Sr5CaLi4 (P4/mmm)

This crystal was derived from Sr5CaMg4 (P4/mmm) by replacing Mg by Li.

Method
Structure relaxed by r2SCAN in the program VASP. Relaxed separately: PBEsol (VASP) and the machine-learned potential PET-OMat-S.

Computing times, on virtual CPUs of a shared Intel Xeon server
Method | k-points | One run
r2SCAN (VASP) | 8×8×2 | not given
r2SCAN (GPAW) | 8×8×2 | 6.6 min on 8 CPUs
PBEsol (VASP) | 8×8×2 | not given
PET-OMat-S | n/a | under 1 s on 1 CPU
One run is the wall time to compute the 10-atom cell from scratch, at fixed geometry with those k-points, plus any analysis of its bands, orbitals and charges, which differs between methods.

The density of states is a broadened average over interpolated bands, and can be 20% or more from the value at the Fermi level itself.

Structure
The crystal is tetragonal (P4/mmm). Its primitive cell in extended XYZ format, in Å:
10
Lattice="4.2872 0 0 0 4.2872 0 0 0 22.307" pbc="T T T"
Li 2.144 2.144 2.133
Li 2.144 2.144 20.174
Li 2.144 2.144 6.372
Li 2.144 2.144 15.935
Ca 2.144 2.144 11.153
Sr 0 0 0
Sr 0 0 4.228
Sr 0 0 18.079
Sr 0 0 8.428
Sr 0 0 13.879

Stability
At 0 K, PET-OMat-S finds no imaginary vibration in a supercell of 40 atoms.

Properties
Property | Method and value
Formation energy (eV/atom) | r2SCAN gives 0.011, PBEsol gives 0.022, PET-OMat-S gives 0.028
Volume per atom (Å³) | r2SCAN gives 41.00, PBEsol gives 38.65, PET-OMat-S gives 40.14
Bulk modulus (GPa) | PET-OMat-S gives 12
Density of states at E_F (states/eV per atom) | r2SCAN gives 0.96, PBEsol gives 1.01

It has no band gap in r2SCAN.